Relaxed structures from a DFT study of interstitial Au in SiO2 (P3221)

They can include metastable forms and reference structures, such as a clean host or a free molecule. Learned potentials proposed many of the starting structures, and made any amorphous part.

A periodic cell (AuO108Si54, charge -1), relaxed in r2SCAN:
163
Lattice="7.3794 -4.2605 -10.8317 0 8.521 -10.8317 7.3794 4.2605 10.8317" pbc="T T T"
O 5.887 5.081 -19.085
O 8.657 5.355 -17.437
O 5.667 3.641 -16.9
Si 6.205 2.271 -16.262
O 7.656 2.54 -15.617
O 7.685 6.021 -15.078
Si 8.642 1.985 -14.46
Si 6.215 6.255 -14.46
Si 11.074 6.275 -14.505
O 8.08 0.608 -13.866
O 5.687 4.866 -13.832
O 10.573 4.893 -13.837
O 11.053 7.439 -13.38
O 8.741 3.09 -13.282
O 6.266 7.36 -13.281
Si 4.755 4.276 -12.652
Si 9.663 4.255 -12.661
Si 7.21 -0.019 -12.645
O 6.257 1.159 -12.05
O 3.838 5.445 -12.033
O 8.719 5.392 -12.017
O 8.159 -0.562 -11.493
O 5.681 3.66 -11.482
O 10.616 3.656 -11.5
O 12.823 7.608 -11.492
O 8.164 7.914 -11.531
O 3.243 7.968 -11.532
Si 6.209 2.259 -10.871
Si 8.635 6.522 -10.866
Si 3.715 6.583 -10.885
Au 7.509 -3.954 -10.808
Si 8.659 -2.009 -10.843
Si 11.133 2.281 -10.826
O 7.668 2.512 -10.233
O 10.069 6.731 -10.169
O 5.143 6.821 -10.171
O 2.679 6.035 -9.769
O 5.211 1.76 -9.697
O 10.125 1.812 -9.656
O 12.459 5.737 -9.719
O 7.601 6.042 -9.727
O 7.845 -1.724 -9.291
Si 3.767 1.992 -9.025
Si 8.652 2.049 -9.036
Si 1.255 6.169 -9.041
Si 6.164 6.289 -9.046
Si 11.105 6.258 -9.028
Si 6.311 -2.015 -8.939
O 5.644 4.896 -8.43
O 3.199 9.123 -8.394
O 8.164 9.128 -8.354
O 8.121 0.74 -8.304
O 10.624 4.953 -8.245
O 11.365 7.508 -8.053
O 8.711 3.213 -7.914
O 1.298 7.345 -7.932
O 6.28 7.375 -7.853
O 6.02 -0.902 -7.769
O 3.872 3.07 -7.825
Si 2.228 8.498 -7.272
Si 12.229 8.62 -7.264
Si 7.146 0.095 -7.197
Si 4.753 4.281 -7.232
Si 9.653 4.272 -7.172
Si 7.201 8.527 -7.203
O 11.179 1.131 -6.576
O 3.758 5.399 -6.632
O 8.713 5.431 -6.576
O 13.691 5.407 -6.59
O 6.26 9.672 -6.571
O 11.202 9.681 -6.609
O 6.31 1.301 -6.532
O 3.243 -0.593 -6.074
O 8.072 -0.632 -6.08
O 3.158 7.875 -6.093
O 0.749 3.616 -5.966
O 10.556 3.605 -6.007
O 5.735 3.795 -6.043
O 8.111 7.913 -6.011
Si 8.623 -2.015 -5.475
Si 3.703 6.503 -5.451
Si 3.772 -1.976 -5.447
Si 1.302 2.222 -5.366
Si 11.126 2.225 -5.389
Si 6.287 2.424 -5.394
Si 8.653 6.524 -5.402
O 10.113 -1.794 -4.887
O 5.238 -1.765 -4.813
O 2.774 2.45 -4.757
O 12.59 2.433 -4.753
O 7.77 2.639 -4.789
O 5.175 6.705 -4.814
O 10.105 6.768 -4.749
O 7.655 5.93 -4.292
O 2.721 6 -4.274
O 12.571 6.019 -4.278
O 10.148 10.3 -4.284
O 10.145 1.711 -4.208
O 5.324 1.94 -4.21
O 5.188 10.32 -4.247
Si 6.201 6.203 -3.667
Si 13.595 1.943 -3.573
Si 3.829 2.001 -3.608
Si 8.683 2.023 -3.603
Si 11.129 6.256 -3.604
Si 8.714 10.61 -3.613
O 3.519 0.502 -3.099
O 8.062 0.655 -3.021
O 10.619 4.871 -2.953
O 13.064 0.558 -2.916
O 5.704 4.867 -2.94
O 8.225 9.24 -2.905
O 6.36 7.36 -2.567
O 3.853 3.132 -2.461
O 8.772 3.093 -2.399
O 13.639 3.091 -2.445
O 11.198 7.379 -2.444
Si 2.432 0.169 -1.916
Si 7.259 8.479 -1.868
Si 12.057 -0.055 -1.81
Si 7.181 0.011 -1.829
Si 4.763 4.249 -1.776
Si 9.709 4.244 -1.774
O 1.867 1.622 -1.568
O 6.169 9.494 -1.265
O 6.254 1.13 -1.138
O 11.232 1.119 -1.09
O 3.844 5.416 -1.145
O 8.77 5.38 -1.125
O 8.154 7.875 -0.669
O 5.696 3.635 -0.604
O 10.652 3.63 -0.622
Si 6.203 2.243 0.037
Si 8.681 6.517 0.017
Si 6.051 10.504 -0.042
Si 11.187 2.264 0.055
O 2.803 2.509 0.605
O 7.683 2.464 0.648
O 12.624 2.546 0.695
O 5.209 6.792 0.66
O 10.129 6.797 0.67
O 7.501 10.672 0.651
O 5.231 1.743 1.223
O 10.153 1.768 1.2
O 7.664 6.026 1.172
Si 3.727 1.991 1.793
Si 8.684 1.989 1.823
Si 6.204 6.261 1.819
O 5.659 4.877 2.437
O 10.578 4.874 2.411
O 8.252 9.047 2.529
O 3.817 3.082 2.995
O 8.725 3.118 2.98
O 6.295 7.357 3.005
Si 4.736 4.246 3.608
Si 9.672 4.267 3.603
Si 7.244 8.485 3.663
O 8.742 5.414 4.249
O 5.698 3.664 4.773
Si 6.205 2.278 5.42
O 7.664 2.495 6.057
O 7.662 5.942 6.595
O 8.815 3.293 8.281

A periodic cell (AuO48Si24, charge -1), relaxed in r2SCAN:
73
Lattice="-4.9196 -8.521 0 -9.8392 0 0 0 0 -10.8317" pbc="T T T"
Si -10.933 -2.055 -10.825
Si -6.011 -2.047 -10.737
O -11.936 -5.993 -10.334
O -6.876 -5.86 -10.257
O -4.449 -2.503 -10.239
O -9.454 -1.796 -10.245
Au -5.008 -0.003 -9.955
O -4.533 -6.731 -9.614
O -9.362 -6.054 -9.606
O -1.956 -2.665 -9.599
O -7.013 -2.539 -9.527
Si -10.936 -6.468 -9.121
Si -6.011 -6.468 -9.032
Si -3.444 -2.555 -8.983
Si -8.498 -2.225 -9
O -6.669 -7.843 -8.478
O -9.058 -3.531 -8.253
O -11.789 -7.568 -8.24
O -3.864 -3.858 -8.137
O -10.997 -5.315 -7.934
O -3.437 -1.312 -7.923
O -8.537 -1.034 -7.908
O -5.965 -5.411 -7.807
Si -2.637 -0.039 -7.327
Si -12.57 -8.431 -7.178
Si -10.049 -4.262 -7.216
Si -5.014 -4.31 -7.107
O -8.547 -7.471 -6.652
O -5.909 -3.065 -6.605
O -11.046 -3.19 -6.513
O -13.571 -7.455 -6.372
O -9.112 -4.966 -6.08
O -6.623 -0.584 -6.113
O -1.686 -0.597 -6.148
O -4.267 -4.925 -5.819
Si -8.584 -6.36 -5.467
Si -1.214 -1.974 -5.461
Si -6.067 -1.941 -5.454
Si -3.676 -6.307 -5.251
O -9.535 -1.735 -4.986
O -7.11 -6.182 -4.816
O -12.022 -6.06 -4.697
O -4.647 -1.662 -4.742
O -9.57 -6.863 -4.283
O -7.1 -2.471 -4.326
O -2.183 -2.342 -4.212
O -4.621 -6.799 -4.048
Si -8.594 -2.22 -3.776
Si -10.989 -6.585 -3.567
Si -6.136 -6.547 -3.568
Si -3.658 -2.164 -3.56
O -9.178 -3.602 -3.198
O -11.54 -7.943 -2.903
O -6.605 -7.922 -2.876
O -4.177 -3.561 -2.949
O -8.659 -1.063 -2.667
O -6.125 -5.323 -2.523
O -10.833 -5.455 -2.421
O -3.623 -1.051 -2.377
Si -9.938 -4.212 -1.915
Si -5.126 -4.255 -1.816
Si -7.661 -0.094 -1.848
Si -7.556 -8.483 -1.699
O -10.891 -3.107 -1.224
O -13.467 -7.483 -1.129
O -8.355 -7.205 -1.11
O -6.065 -3.188 -1.109
O -8.803 -4.666 -0.869
O -4.146 -4.992 -0.773
O -6.911 -0.965 -0.773
O -1.753 -0.678 -0.544
Si -13.424 -6.299 -0.032
Si -8.364 -5.972 -0.038

A periodic cell (AuO48Si24, atomic moments summing to 0.7 μB), relaxed in r2SCAN:
73
Lattice="-4.9196 -8.521 0 -9.8392 0 0 0 0 -10.8317" pbc="T T T"
Si -8.445 -6.289 -10.731
O -9.662 -1.972 -10.276
O -11.894 -5.877 -10.182
O -4.655 -1.839 -10.174
O -6.995 -5.993 -10.083
O -7.148 -2.486 -9.7
O -9.488 -6.688 -9.57
O -2.247 -2.688 -9.629
O -4.372 -6.348 -9.379
Si -8.611 -2.267 -9.07
Si -10.978 -6.444 -8.99
Si -3.674 -2.298 -8.979
Si -5.938 -6.469 -8.941
O -6.364 -7.951 -8.421
O -11.563 -7.833 -8.408
O -9.08 -3.608 -8.32
O -4.245 -3.577 -8.205
O -3.478 -1.065 -7.96
O -8.577 -1.041 -8.017
O -10.93 -5.381 -7.768
O -6.078 -5.441 -7.699
Si -12.537 -8.478 -7.294
Si -7.423 -8.482 -7.312
Si -5.164 -4.275 -7.079
Si -10.002 -4.222 -7.148
O -8.3 -7.232 -6.803
O -13.455 -7.363 -6.576
O -6.195 -3.189 -6.487
O -10.938 -3.083 -6.497
O -6.701 -0.644 -6.153
O -9.035 -4.822 -6.002
O -1.712 -0.578 -6.046
O -4.2 -4.879 -5.923
Si -8.46 -6.253 -5.535
Si -3.654 -6.295 -5.362
Si -6.18 -1.978 -5.426
Si -1.196 -1.942 -5.359
O -4.665 -1.783 -4.909
O -7.064 -6.025 -4.763
O -12.015 -6.099 -4.744
O -9.593 -1.676 -4.692
O -9.503 -6.959 -4.533
O -4.644 -6.852 -4.202
O -7.118 -2.369 -4.175
O -2.22 -2.422 -4.204
Si -10.875 -6.673 -3.753
Si -3.736 -2.249 -3.677
Si -6.109 -6.574 -3.584
Si -8.572 -2.131 -3.527
O -11.306 -8.095 -3.124
O -6.731 -7.948 -2.973
O -4.24 -3.637 -3.033
O -9.063 -3.498 -2.848
O -10.605 -5.602 -2.589
O -3.812 -1.096 -2.54
O -6.023 -5.457 -2.417
O -8.472 -0.96 -2.405
Si -12.263 -8.439 -1.869
Si -9.897 -4.402 -1.812
Si -5.112 -4.259 -1.819
Si -2.757 -0.111 -1.844
O -12.834 -7.007 -1.379
O -6.073 -3.12 -1.192
O -11.044 -3.52 -1.099
O -8.409 -7.509 -0.967
O -1.855 -1.044 -0.849
O -8.897 -4.951 -0.672
O -4.128 -4.776 -0.651
O -6.555 -0.599 -0.638
Au -5.152 -7.95 -0.469
Si -13.366 -6.148 -0.01
Si -11.127 -2.335 -0.029
Si -6.108 -2.018 -0.012

A periodic cell (AuO108Si54, atomic moments summing to 0.7 μB), relaxed in r2SCAN:
163
Lattice="7.3794 -4.2605 -10.8317 0 8.521 -10.8317 7.3794 4.2605 10.8317" pbc="T T T"
O 8.77 5.401 -17.411
O 5.666 3.633 -16.853
Si 6.239 2.26 -16.229
O 7.697 2.52 -15.59
O 7.697 6.003 -15.08
Si 11.147 6.232 -14.46
Si 8.673 1.965 -14.425
Si 6.234 6.234 -14.443
O 10.594 4.847 -13.853
O 8.07 0.58 -13.822
O 5.72 4.854 -13.786
O 11.228 7.328 -13.275
O 6.292 7.371 -13.294
O 8.773 3.063 -13.245
Si 7.118 -0.087 -12.691
Si 4.821 4.204 -12.612
Si 9.701 4.245 -12.643
O 8.747 5.394 -12.029
O 6.35 1.042 -11.853
O 3.885 5.312 -11.921
O 8.014 -0.981 -11.647
O 5.796 3.577 -11.49
O 10.668 3.716 -11.47
O 3.346 7.831 -11.519
O 8.164 7.879 -11.474
O 13.13 7.869 -11.503
Au 9.639 0.562 -11.258
Si 6.298 2.237 -10.758
Si 3.83 6.473 -10.804
Si 8.71 6.497 -10.849
O 5.284 6.741 -10.165
O 10.179 6.738 -10.229
O 7.746 2.54 -10.114
O 7.737 5.985 -9.66
O 12.637 6.01 -9.668
O 7.685 -2.618 -9.611
O 5.28 1.777 -9.592
O 2.809 6.033 -9.634
O 10.337 2.173 -9.35
Si 6.229 -2.29 -9.005
Si 3.8 1.996 -8.991
Si 1.338 6.248 -9.011
Si 6.286 6.227 -9.005
Si 11.165 6.237 -9.048
Si 8.766 2.104 -8.923
O 5.726 4.853 -8.377
O 10.633 4.866 -8.397
O 8.183 9.139 -8.412
O 13.102 9.109 -8.364
O 8.273 0.67 -8.334
O 3.304 9.101 -8.329
O 6.351 -1.114 -7.909
O 11.218 7.354 -7.876
O 3.835 3.117 -7.826
O 6.372 7.332 -7.828
O 1.393 7.367 -7.844
O 8.644 3.203 -7.738
Si 7.274 0.027 -7.23
Si 4.785 4.261 -7.204
Si 9.695 4.306 -7.207
Si 2.331 8.499 -7.183
Si 7.266 8.532 -7.231
Si 12.145 8.492 -7.223
O 11.224 9.685 -6.661
O 11.139 1.109 -6.615
O 6.317 1.162 -6.6
O 3.853 5.412 -6.572
O 13.707 5.421 -6.576
O 8.832 5.521 -6.607
O 6.28 9.65 -6.622
O 10.624 3.651 -6.053
O 8.242 8.009 -6.053
O 3.246 -0.624 -6.026
O 8.154 -0.622 -6.042
O 0.822 3.668 -6.021
O 5.723 3.654 -6.037
O 3.234 7.882 -5.991
Si 3.776 -2.035 -5.452
Si 11.13 2.238 -5.459
Si 8.691 -2.003 -5.413
Si 1.329 2.281 -5.377
Si 6.256 2.266 -5.419
Si 3.77 6.491 -5.372
Si 8.78 6.62 -5.436
O 12.63 2.411 -4.897
O 5.224 -1.811 -4.78
O 10.154 -1.75 -4.785
O 7.72 2.478 -4.779
O 10.243 6.822 -4.793
O 2.786 2.526 -4.736
O 5.232 6.706 -4.728
O 10.14 10.149 -4.353
O 5.254 1.76 -4.253
O 7.781 6.105 -4.291
O 5.223 10.255 -4.277
O 10.18 1.759 -4.241
O 2.75 5.952 -4.233
O 12.651 5.978 -4.218
Si 13.566 1.97 -3.665
Si 8.703 10.438 -3.691
Si 8.713 1.982 -3.606
Si 3.819 2.064 -3.585
Si 6.326 6.236 -3.633
Si 11.18 6.246 -3.609
O 5.988 4.759 -3.068
O 8.186 0.594 -2.975
O 13.074 0.587 -3.001
O 10.596 4.873 -3.001
O 8.174 9.086 -3.003
O 3.279 0.721 -2.882
O 13.478 3.144 -2.546
O 3.939 3.247 -2.482
O 8.892 11.55 -2.549
O 8.764 3.093 -2.433
O 6.361 7.323 -2.442
O 11.255 7.325 -2.412
Si 4.99 4.326 -1.873
Si 2.379 -0.099 -1.83
Si 7.242 -0.019 -1.814
Si 12.167 -0.042 -1.817
Si 9.703 4.243 -1.806
Si 7.273 8.481 -1.804
O 4.345 5.723 -1.375
O 6.319 1.139 -1.175
O 11.237 1.096 -1.155
O 6.337 9.627 -1.163
O 1.286 0.841 -1.119
O 8.78 5.371 -1.121
O 10.677 3.617 -0.674
O 5.768 3.648 -0.636
O 8.227 7.889 -0.64
Si 1.245 1.993 -0.019
Si 11.177 2.236 -0.013
Si 6.262 2.252 -0.007
Si 8.73 6.51 0.027
Si 3.829 6.588 0.016
Si 6.263 10.75 -0.006
O 2.726 2.278 0.567
O 7.714 2.497 0.642
O 12.639 2.463 0.633
O 7.72 10.996 0.644
O 10.201 6.742 0.651
O 5.305 6.848 0.663
O 5.234 1.749 1.136
O 10.176 1.769 1.165
O 7.739 6.038 1.214
Si 3.768 1.94 1.774
Si 8.718 2.007 1.806
Si 6.259 6.285 1.824
O 5.692 4.898 2.431
O 10.64 4.878 2.48
O 8.196 9.123 2.458
O 3.788 3.143 2.851
O 8.769 3.121 2.978
O 6.335 7.36 3.03
Si 4.727 4.257 3.557
Si 9.697 4.264 3.639
Si 7.264 8.524 3.636
O 8.771 5.407 4.302
O 5.648 3.607 4.724
Si 6.208 2.243 5.379
O 7.674 2.472 6.019
O 7.7 6.063 6.632

A periodic cell (AuO48Si24, atomic moments summing to 0.7 μB), relaxed in r2SCAN:
73
Lattice="-4.9196 -8.521 0 -9.8392 0 0 0 0 -10.8317" pbc="T T T"
Si -11.094 -2.236 -10.827
O -7.199 -5.839 -10.21
O -4.636 -1.689 -10.207
O -11.962 -5.919 -10.085
O -9.629 -2.331 -10.149
Au -13.906 -8.515 -9.901
O -7.037 -2.596 -9.783
O -9.555 -6.814 -9.666
O -4.715 -6.186 -9.725
O -2.277 -2.662 -9.667
Si -10.975 -6.542 -8.958
Si -6.182 -6.264 -9.046
Si -8.449 -2.471 -9.014
Si -3.683 -2.222 -9.02
O -6.558 -7.738 -8.484
O -11.491 -7.947 -8.341
O -8.838 -3.872 -8.302
O -4.294 -3.512 -8.292
O -3.472 -1.044 -7.94
O -10.84 -5.469 -7.759
O -6.191 -5.257 -7.791
O -8.31 -1.437 -7.735
Si -7.436 -8.437 -7.308
Si -9.874 -4.327 -7.15
Si -7.536 -0.095 -7.217
Si -5.16 -4.207 -7.128
O -13.493 -7.499 -6.667
O -8.353 -7.318 -6.605
O -10.771 -3.086 -6.634
O -6.03 -3.112 -6.349
O -1.542 -0.572 -6.199
O -4.16 -4.968 -6.116
O -6.593 -0.559 -5.99
O -9.03 -4.888 -5.892
Si -13.467 -6.361 -5.506
Si -10.891 -1.942 -5.501
Si -8.461 -6.298 -5.36
Si -6.062 -1.903 -5.283
O -11.956 -6.175 -4.972
O -9.474 -1.678 -4.776
O -4.569 -1.603 -4.756
O -7.025 -6.082 -4.668
O -2.104 -2.427 -4.375
O -9.492 -6.895 -4.27
O -4.554 -6.826 -4.265
O -7.036 -2.335 -4.069
Si -10.988 -6.598 -3.751
Si -3.535 -2.208 -3.675
Si -5.971 -6.563 -3.542
Si -8.547 -2.148 -3.537
O -4.103 -3.619 -3.146
O -11.52 -7.937 -3.036
O -9.081 -3.542 -2.93
O -6.457 -7.933 -2.841
O -10.97 -5.383 -2.693
O -5.851 -5.416 -2.41
O -3.42 -1.194 -2.425
O -8.575 -1.012 -2.374
Si -10.085 -4.295 -1.917
Si -4.953 -4.178 -1.891
Si -12.464 -8.415 -1.816
Si -2.508 -0.067 -1.728
O -13.254 -7.091 -1.28
O -11.109 -3.236 -1.256
O -5.916 -3.034 -1.282
O -8.389 -7.461 -1.101
O -9.223 -4.997 -0.754
O -3.92 -4.637 -0.739
O -6.587 -0.563 -0.688
O -1.627 -0.757 -0.549
Si -6.058 -1.966 -0.079
Si -8.605 -6.282 -0.024
Si -3.534 -6.035 -0.023

A periodic cell (AuO48Si24, atomic moments summing to 0.7 μB), relaxed in r2SCAN:
73
Lattice="-4.9196 -8.521 0 -9.8392 0 0 0 0 -10.8317" pbc="T T T"
Si -3.717 -6.282 -10.672
Si -1.195 -1.866 -10.745
O -7.113 -6.223 -10.268
O -4.682 -1.65 -10.179
O -12.057 -6.051 -10.127
O -9.589 -1.486 -10.14
O -7.152 -2.422 -9.807
O -9.589 -6.847 -9.706
O -2.225 -2.304 -9.575
O -4.654 -6.778 -9.456
Si -8.575 -2.182 -9.097
Si -11.014 -6.572 -9.007
Si -6.182 -6.567 -8.995
Si -3.719 -2.15 -8.978
O -9.214 -3.595 -8.661
O -4.246 -3.557 -8.383
O -11.54 -7.944 -8.345
O -6.697 -7.893 -8.243
O -6.206 -5.327 -7.969
O -10.87 -5.455 -7.848
O -8.423 -1.243 -7.794
O -3.72 -1.058 -7.775
Si -9.953 -4.217 -7.371
Si -5.185 -4.29 -7.284
Si -7.494 -0.088 -7.16
Si -7.652 -8.497 -7.089
O -10.887 -3.112 -6.657
O -6.144 -3.234 -6.55
O -13.35 -7.517 -6.449
O -8.524 -7.313 -6.399
O -8.786 -4.697 -6.367
O -4.235 -5.008 -6.204
O -6.495 -0.747 -6.068
O -1.813 -0.695 -5.967
Si -8.463 -5.98 -5.457
Si -3.636 -6.278 -5.42
Si -10.98 -2.064 -5.434
Si -6.078 -2.148 -5.374
O -12.032 -5.851 -4.855
O -6.99 -5.886 -4.812
O -4.538 -2.178 -4.803
O -9.519 -1.778 -4.811
O -9.537 -5.907 -4.252
O -2.048 -2.705 -4.25
O -4.616 -6.722 -4.21
O -7.078 -2.487 -4.155
Au -9.867 -8.383 -3.97
Si -6.088 -6.483 -3.605
Si -11.052 -6.276 -3.624
Si -3.497 -2.535 -3.586
Si -8.564 -2.204 -3.574
O -6.694 -7.88 -3.054
O -11.93 -7.488 -2.9
O -4.023 -3.864 -2.863
O -9.082 -3.526 -2.838
O -3.417 -1.356 -2.462
O -8.56 -1.027 -2.476
O -6.05 -5.43 -2.375
O -11.067 -5.215 -2.388
Si -2.648 -0.04 -1.874
Si -12.613 -8.392 -1.773
Si -5.086 -4.312 -1.722
Si -10.028 -4.196 -1.718
O -8.591 -7.479 -1.243
O -5.947 -3.041 -1.226
O -13.612 -7.435 -0.958
O -10.906 -3.078 -0.962
O -6.604 -0.533 -0.768
O -9.072 -4.953 -0.655
O -1.705 -0.543 -0.671
O -4.278 -4.901 -0.456
Si -8.597 -6.367 -0.058
Si -6.096 -1.905 -0.083

A periodic cell (AuO48Si24, charge +2, atomic moments summing to 0.9 μB), relaxed in r2SCAN:
73
Lattice="-4.9196 -8.521 0 -9.8392 0 0 0 0 -10.8317" pbc="T T T"
Si -8.57 -6.141 -10.759
Si -6.212 -2.025 -10.798
O -12.014 -6.067 -10.294
O -9.668 -1.735 -10.192
O -7.125 -5.889 -10.063
O -4.834 -1.709 -10.038
O -2.292 -2.407 -9.832
O -4.621 -6.725 -9.666
O -7.246 -2.719 -9.719
O -9.562 -6.685 -9.595
Si -11.082 -6.564 -9.084
Si -8.675 -2.29 -9.115
Si -6.065 -6.494 -9.012
Si -3.666 -2.182 -9.042
O -11.59 -7.955 -8.446
O -4.042 -3.606 -8.367
O -6.588 -7.847 -8.335
O -9.232 -3.688 -8.306
O -11.176 -5.447 -7.888
O -8.444 -1.288 -7.861
O -5.868 -5.376 -7.792
O -3.514 -1.122 -7.842
Si -7.507 -8.508 -7.182
Si -4.737 -4.371 -7.173
Si -10.314 -4.343 -7.158
Si -7.486 -0.114 -7.243
Au -7.494 -3.675 -7.126
O -13.354 -7.609 -6.463
O -8.481 -7.394 -6.53
O -11.123 -3.131 -6.526
O -5.698 -3.332 -6.258
O -6.441 -0.803 -6.217
O -9.267 -4.965 -6.054
O -3.757 -5.036 -6.135
O -1.622 -0.593 -6.034
Si -13.348 -6.433 -5.356
Si -8.574 -6.308 -5.353
Si -10.976 -1.976 -5.371
Si -5.894 -1.967 -5.271
O -9.427 -1.908 -4.905
O -7.101 -5.877 -4.846
O -11.904 -6.267 -4.69
O -4.456 -1.638 -4.695
O -4.657 -6.707 -4.276
O -6.981 -2.446 -4.196
O -9.455 -6.811 -4.116
O -2.034 -2.387 -4.1
Si -6.112 -6.411 -3.653
Si -8.495 -2.264 -3.618
Si -10.919 -6.6 -3.456
Si -3.507 -2.181 -3.482
O -6.713 -7.771 -3.036
O -8.985 -3.64 -2.94
O -4.083 -3.583 -2.948
O -11.396 -7.961 -2.743
O -6.023 -5.296 -2.496
O -8.535 -1.072 -2.537
O -10.897 -5.376 -2.411
O -3.543 -1.072 -2.316
Si -12.547 -8.515 -1.75
Si -7.552 -8.365 -1.793
Si -9.992 -4.193 -1.792
Si -5.075 -4.185 -1.82
O -10.952 -2.996 -1.279
O -13.506 -7.321 -1.242
O -6.006 -3.015 -1.212
O -8.472 -7.227 -1.116
O -1.63 -0.436 -0.667
O -4.202 -4.819 -0.617
O -9.129 -4.747 -0.531
O -6.906 -0.665 -0.467
Si -3.667 -6.228 -0.053
Si -1.253 -1.895 -0.114

A periodic cell (AuO48Si24, charge +2, net moment 1 μB), relaxed in HSE06:
73
Lattice="-4.9196 -8.521 0 -9.8392 0 0 0 0 -10.8317" pbc="T T T"
Si -8.558 -6.279 -10.797
Si -13.297 -6.069 -10.769
Si -1.3 -2.21 -10.773
Si -6.068 -2.039 -10.823
O -7.05 -6.114 -10.243
O -9.675 -1.78 -10.235
O -11.913 -5.844 -10.055
O -4.646 -1.845 -10.117
O -4.596 -6.77 -9.813
O -7.184 -2.465 -9.754
O -9.516 -6.757 -9.602
O -2.24 -2.619 -9.577
Si -8.61 -2.243 -9.061
Si -6.059 -6.554 -9.046
Si -10.941 -6.489 -8.907
Si -3.678 -2.291 -8.911
O -6.5 -7.981 -8.457
O -11.574 -7.869 -8.397
O -9.119 -3.619 -8.422
O -4.174 -3.649 -8.232
O -8.553 -1.081 -7.958
O -5.981 -5.463 -7.89
O -3.54 -1.101 -7.847
O -10.844 -5.438 -7.701
Si -7.466 -8.504 -7.251
Si -12.51 -8.518 -7.249
Si -9.932 -4.224 -7.162
Si -5.142 -4.313 -7.13
O -8.325 -7.268 -6.686
O -13.441 -7.393 -6.574
O -6.162 -3.221 -6.541
O -10.865 -3.094 -6.508
O -6.662 -0.674 -6.125
O -1.658 -0.586 -6.051
O -8.903 -4.778 -6.049
O -4.259 -4.942 -5.942
Si -8.437 -6.207 -5.481
Si -3.649 -6.319 -5.375
Si -6.144 -2.033 -5.448
Si -1.148 -1.956 -5.379
O -4.642 -1.825 -4.903
O -12.011 -6.056 -4.79
O -7.019 -6.041 -4.729
O -9.565 -1.667 -4.674
O -9.481 -6.744 -4.378
O -4.589 -6.874 -4.163
O -7.081 -2.421 -4.188
O -2.175 -2.447 -4.232
Si -10.912 -6.497 -3.713
Si -3.681 -2.291 -3.709
Si -6.048 -6.553 -3.574
Si -8.53 -2.169 -3.559
O -11.327 -7.901 -3.023
O -4.178 -3.663 -3.031
O -6.606 -7.935 -2.841
O -9.043 -3.499 -2.832
O -10.838 -5.412 -2.527
O -3.73 -1.145 -2.544
O -5.932 -5.498 -2.355
O -8.403 -0.986 -2.41
Si -2.836 -0.045 -1.857
Si -12.192 -8.493 -1.847
Si -9.975 -4.283 -1.792
Si -5.051 -4.252 -1.821
O -6.005 -3.143 -1.163
O -8.571 -7.421 -1.126
O -13.129 -7.27 -1.125
O -11.045 -3.266 -1.122
Au -5.062 -8.238 -0.892
O -4.039 -4.787 -0.661
O -1.864 -0.78 -0.673
O -6.448 -0.609 -0.653
O -9.054 -4.902 -0.624

A periodic cell (AuO48Si24, charge +1), relaxed in HSE06:
73
Lattice="-4.9196 -8.521 0 -9.8392 0 0 0 0 -10.8317" pbc="T T T"
O -7.146 -5.892 -10.219
O -4.645 -1.731 -10.199
O -11.977 -5.879 -10.104
O -9.569 -2.043 -10.113
Au -14.317 -8.51 -9.907
O -7.052 -2.644 -9.775
O -9.564 -6.774 -9.677
O -4.656 -6.455 -9.735
O -2.224 -2.609 -9.659
Si -10.994 -6.523 -8.985
Si -6.169 -6.305 -9.031
Si -8.425 -2.506 -8.978
Si -3.657 -2.222 -9.024
O -11.587 -7.923 -8.445
O -6.589 -7.73 -8.412
O -8.936 -3.875 -8.351
O -4.194 -3.547 -8.304
O -6.095 -5.243 -7.853
O -3.492 -1.042 -7.948
O -10.881 -5.491 -7.755
O -8.314 -1.372 -7.826
Si -7.476 -8.457 -7.259
Si -7.508 -0.079 -7.239
Si -9.925 -4.347 -7.147
Si -5.077 -4.215 -7.14
O -13.457 -7.517 -6.63
O -8.402 -7.352 -6.563
O -10.798 -3.103 -6.629
O -5.992 -3.128 -6.405
O -1.573 -0.606 -6.178
O -4.113 -4.985 -6.113
O -6.524 -0.58 -6.077
O -9.029 -4.897 -5.933
Si -13.445 -6.374 -5.474
Si -10.907 -1.968 -5.483
Si -8.472 -6.292 -5.354
Si -6.032 -1.922 -5.338
O -11.95 -6.186 -4.906
O -9.479 -1.694 -4.794
O -4.549 -1.649 -4.788
O -7.023 -6.057 -4.702
O -4.563 -6.811 -4.253
O -2.097 -2.456 -4.343
O -9.475 -6.848 -4.227
O -7.027 -2.322 -4.136
Si -10.965 -6.575 -3.692
Si -3.538 -2.22 -3.675
Si -5.99 -6.537 -3.562
Si -8.524 -2.137 -3.572
O -4.095 -3.618 -3.103
O -11.458 -7.914 -2.948
O -6.487 -7.9 -2.862
O -9.031 -3.53 -2.941
O -10.935 -5.361 -2.633
O -3.455 -1.17 -2.459
O -5.883 -5.397 -2.423
O -8.541 -0.999 -2.412
Si -9.999 -4.285 -1.905
Si -5.004 -4.161 -1.896
Si -12.443 -8.43 -1.794
Si -2.542 -0.048 -1.773
O -5.956 -3.009 -1.297
O -13.266 -7.151 -1.2
O -10.994 -3.24 -1.188
O -8.408 -7.466 -1.095
O -9.12 -4.963 -0.745
O -4.028 -4.642 -0.686
O -1.648 -0.757 -0.614
O -6.681 -0.588 -0.59
Si -3.52 -6.01 -0.054
Si -6.074 -1.986 -0.059
Si -8.578 -6.284 -0.022
Si -11.074 -2.187 -0.002
